Relaxed structures: BaPtSb

In BaPtSb, every Ba atom was replaced by Sr or La. Each began in the structure of BaPtSb, and the atoms and the lattice relaxed within its symmetry.

SrPtSb (P-6m2), held on the lattice of BaPtSb, relaxed in PBEsol (doubtful):
{"group": "P-6m2", "cell": {"a": 4.537, "c": 4.843}, "sites": [["Pt", "1d", "1/3", "2/3", 0.5], ["Sb", "1f", "2/3", "1/3", 0.5], ["Sr", "1a", 0, 0, 0]]}
